Relaxed structures: SiPCl

In SiPCl, one Cl atom in 10 was replaced by Se, Br or Te. All runs used one cell of 30 atoms, in which the atoms and the lattice relaxed.

SiPCl (P1), relaxed in PBE+D3(BJ) (Quantum ESPRESSO):
30
Lattice="-3.6856 7.3226 -4.9527 -7.6464 -3.6595 -4.6161 -4.2555 7.3277 5.6424" pbc="T T T"
Cl -10.174 4.297 -8.513
Si -8.928 1.18 -6.849
Cl -8.331 -0.632 -6.036
P -8.377 3.069 -5.998
Cl -8.335 6.691 -6.033
P -12.346 6.733 -5.655
Si -7.088 2.485 -4.37
Si -11.057 6.149 -4.027
Cl -6.493 4.297 -3.557
P -6.535 0.596 -3.521
P -6.539 7.919 -3.517
P -10.504 4.259 -3.178
Cl -10.461 7.961 -3.214
Si -5.247 1.18 -1.893
Si -5.25 8.503 -1.889
Si -9.215 4.844 -1.55
Si -9.219 12.167 -1.546
Cl -4.654 6.691 -1.077
P -4.696 3.069 -1.042
Cl -8.618 3.032 -0.737
P -8.664 6.733 -0.699
Cl -8.622 10.355 -0.733
Si -3.407 2.485 0.586
Si -7.375 6.149 0.929
Si -7.379 13.472 0.932
Cl -2.811 4.298 1.399
Cl -6.78 7.962 1.742
P -6.822 4.26 1.778
P -6.826 11.583 1.782
P -4.983 6.733 4.257

SiPCl (P1), relaxed in LDA (CP2K):
30
Lattice="-3.7081 7.1721 -4.8013 -7.6034 -3.5944 -4.5569 -4.0569 7.1744 5.2988" pbc="T T T"
Cl -10.186 4.216 -8.288
Si -8.863 1.154 -6.75
Cl -8.33 -0.644 -5.883
P -8.348 3.031 -5.898
Cl -8.325 6.531 -5.881
P -12.233 6.617 -5.65
Si -7.006 2.42 -4.35
Si -10.891 6.005 -4.102
P -6.491 0.544 -3.494
Cl -6.473 4.22 -3.485
P -6.486 7.72 -3.492
P -10.376 4.129 -3.246
Cl -10.358 7.805 -3.237
Si -5.15 1.158 -1.947
Si -5.145 8.334 -1.945
Si -9.035 4.743 -1.699
Si -9.03 11.919 -1.697
P -4.635 3.035 -1.095
Cl -4.611 6.535 -1.078
Cl -8.501 2.945 -0.832
P -8.52 6.621 -0.847
Cl -8.496 10.121 -0.83
Si -3.292 2.423 0.453
Si -7.177 6.009 0.701
Si -7.172 13.185 0.703
Cl -2.76 4.224 1.318
P -6.663 4.133 1.557
Cl -6.645 7.809 1.566
P -6.658 11.309 1.558
P -4.807 6.624 3.956

Se substituting for Cl in SiPCl (P1), 1 in 10, relaxed in PBE+D3(BJ) (Quantum ESPRESSO):
30
Lattice="-4.0348 7.411 -4.7179 -8.1139 -3.6176 -4.4551 -4.3238 7.3578 5.0441" pbc="T T T"
Cl -10.962 4.409 -8.059
Si -9.561 1.247 -6.591
Cl -8.986 6.725 -5.855
Cl -8.96 -0.591 -5.835
P -8.964 3.13 -5.737
P -13.104 6.866 -5.61
Si -7.512 2.529 -4.259
Si -11.729 6.292 -4.043
P -6.88 0.605 -3.524
Cl -6.89 4.351 -3.488
P -7.017 8.004 -3.435
Cl -11.123 8.128 -3.28
P -11.108 4.402 -3.223
Si -5.467 1.136 -1.974
Si -5.649 8.544 -1.841
Si -9.737 12.302 -1.837
Si -9.639 4.994 -1.732
P -4.97 3.047 -1.101
Cl -9.067 3.125 -0.993
Cl -9.189 10.462 -1.017
Se -5.195 6.528 -0.883
P -9.018 6.867 -0.939
Si -7.224 6.38 0.304
Si -3.559 2.487 0.431
Si -7.756 13.593 0.574
Cl -2.941 4.314 1.207
P -7.131 4.437 1.373
P -7.16 11.673 1.352
Cl -7.18 8.16 1.475
P -5.079 6.78 3.739

Se substituting for Cl in SiPCl (P1), 1 in 10, relaxed in LDA (CP2K):
30
Lattice="-3.9524 7.2417 -4.5685 -7.9586 -3.6114 -4.4251 -4.0646 7.222 4.7887" pbc="T T T"
Cl -10.788 4.274 -7.885
Si -9.28 1.144 -6.537
Cl -8.808 -0.692 -5.692
Cl -8.798 6.485 -5.67
P -8.801 3.012 -5.622
P -12.763 6.733 -5.617
Si -7.266 2.41 -4.254
Si -11.329 6.131 -4.142
Si -15.285 9.711 -4.054
P -6.663 0.498 -3.525
Cl -6.77 4.244 -3.417
P -6.805 7.788 -3.381
P -10.794 4.247 -3.279
Cl -10.849 7.956 -3.271
Si -5.071 1.033 -2.146
Si -9.304 4.866 -1.855
Si -5.404 8.4 -1.876
Si -9.34 12.014 -1.93
P -4.839 2.949 -1.176
Cl -8.862 3.007 -1.004
P -8.794 6.743 -1.008
Cl -8.891 10.176 -1.05
Se -4.989 6.445 -0.794
Si -7.048 6.163 0.2
Si -3.385 2.413 0.279
Cl -2.904 4.243 1.151
P -6.844 11.415 1.209
P -6.96 4.291 1.309
Cl -7.091 8.038 1.46
P -4.825 6.662 3.485

Br substituting for Cl in SiPCl (P1), 1 in 10, relaxed in PBE+D3(BJ) (Quantum ESPRESSO):
30
Lattice="-3.7401 7.3667 -4.95 -7.6855 -3.6404 -4.6083 -4.2998 7.3629 5.6124" pbc="T T T"
Cl -10.238 4.344 -8.504
Si -8.982 1.218 -6.859
P -8.433 3.102 -5.995
Cl -8.441 6.747 -6.043
P -12.453 6.824 -5.643
Si -7.142 2.509 -4.373
Si -11.147 6.224 -4.03
Cl -6.541 4.32 -3.564
P -6.6 0.616 -3.523
P -6.619 7.991 -3.529
P -10.575 4.338 -3.184
Cl -10.552 8.035 -3.215
Si -5.296 1.192 -1.906
Si -5.325 8.587 -1.91
Si -9.286 4.926 -1.557
Si -9.318 12.254 -1.567
P -4.743 3.079 -1.053
Br -4.712 6.599 -1.068
Cl -8.678 3.106 -0.768
Cl -8.718 10.435 -0.77
P -8.763 6.805 -0.671
Cl -12.698 6.763 -0.434
Si -3.441 2.507 0.569
Si -7.43 6.211 0.919
Si -7.453 13.54 0.901
Cl -2.84 4.318 1.384
P -6.887 11.646 1.732
P -6.883 4.316 1.766
Cl -6.859 8.018 1.762
P -5.022 6.771 4.244

Br substituting for Cl in SiPCl (P1), 1 in 10, relaxed in LDA (CP2K):
30
Lattice="-3.7859 7.2454 -4.7955 -7.6503 -3.5643 -4.5379 -4.1108 7.2257 5.2309" pbc="T T T"
Cl -10.274 4.303 -8.256
Si -8.944 1.218 -6.749
Cl -8.429 -0.592 -5.891
P -8.439 3.089 -5.874
Cl -8.466 6.62 -5.89
P -12.372 6.756 -5.628
Si -7.077 2.472 -4.344
Si -11.001 6.126 -4.103
P -6.552 0.585 -3.517
Cl -6.539 4.275 -3.487
P -6.59 7.827 -3.518
P -10.475 4.249 -3.263
Cl -10.473 7.928 -3.238
Si -5.195 1.174 -1.974
Si -5.247 8.466 -1.982
Si -9.115 4.848 -1.72
Si -9.167 12.043 -1.75
P -4.687 3.048 -1.112
Br -4.743 6.466 -1.051
Cl -8.582 3.028 -0.886
Cl -8.643 10.233 -0.895
P -8.634 6.714 -0.835
Si -3.33 2.457 0.427
Si -7.195 6.101 0.634
Si -7.267 13.299 0.636
Cl -2.794 4.254 1.296
P -6.754 4.213 1.521
P -6.744 11.412 1.465
Cl -6.743 7.9 1.562
P -4.841 6.669 3.902

Te substituting for Cl in SiPCl (P1), 1 in 10, relaxed in PBE+D3(BJ) (Quantum ESPRESSO):
30
Lattice="-4.1191 7.5239 -4.6902 -8.2636 -3.6356 -4.3906 -4.3905 7.4181 4.9228" pbc="T T T"
Cl -11.119 4.481 -8.007
Si -9.752 1.273 -6.516
Cl -9.154 -0.572 -5.773
Cl -9.173 6.864 -5.818
P -9.147 3.156 -5.67
P -13.319 7.057 -5.576
Si -7.674 2.562 -4.211
Si -11.928 6.43 -4.036
P -7.002 0.635 -3.508
Cl -7.029 4.391 -3.48
P -7.126 8.181 -3.446
P -11.311 4.523 -3.248
Cl -11.306 8.248 -3.245
Si -5.575 1.159 -1.969
Si -5.712 8.764 -1.909
Si -9.832 5.081 -1.751
Si -9.96 12.442 -1.85
P -5.069 3.073 -1.11
Cl -9.25 3.198 -1.06
Cl -9.377 10.591 -1.08
Te -5.154 6.495 -1.039
P -9.161 6.941 -0.972
Si -7.385 6.413 0.273
Si -3.645 2.54 0.418
Si -7.941 13.733 0.541
Cl -3.006 4.363 1.184
P -7.264 11.797 1.231
P -7.299 4.474 1.357
Cl -7.287 8.212 1.413
P -5.175 6.806 3.67

Te substituting for Cl in SiPCl (P1), 1 in 10, relaxed in LDA (CP2K):
30
Lattice="-3.985 7.3372 -4.6014 -7.9998 -3.6083 -4.4039 -4.1207 7.2676 4.7722" pbc="T T T"
Cl -10.796 4.353 -7.928
Si -9.337 1.187 -6.547
Cl -8.877 -0.654 -5.711
Cl -8.888 6.603 -5.692
P -8.87 3.048 -5.609
P -12.815 6.905 -5.646
Si -7.334 2.447 -4.24
Si -11.396 6.259 -4.165
Si -15.406 9.832 -4.077
P -6.706 0.529 -3.534
Cl -6.8 4.283 -3.443
P -6.827 7.929 -3.446
P -10.852 4.366 -3.322
Cl -10.918 8.065 -3.257
Si -5.098 1.055 -2.151
Si -5.431 8.581 -1.958
Si -9.393 4.969 -1.857
Si -9.477 12.133 -1.931
P -4.898 2.971 -1.175
Cl -8.93 3.096 -1.056
Cl -8.978 10.288 -1.103
P -8.916 6.826 -0.952
Te -4.955 6.395 -0.882
Si -3.433 2.449 0.273
Si -7.189 6.193 0.252
P -6.887 11.522 1.126
Cl -2.914 4.258 1.155
P -7.102 4.326 1.379
Cl -7.19 8.099 1.499
P -4.867 6.687 3.472
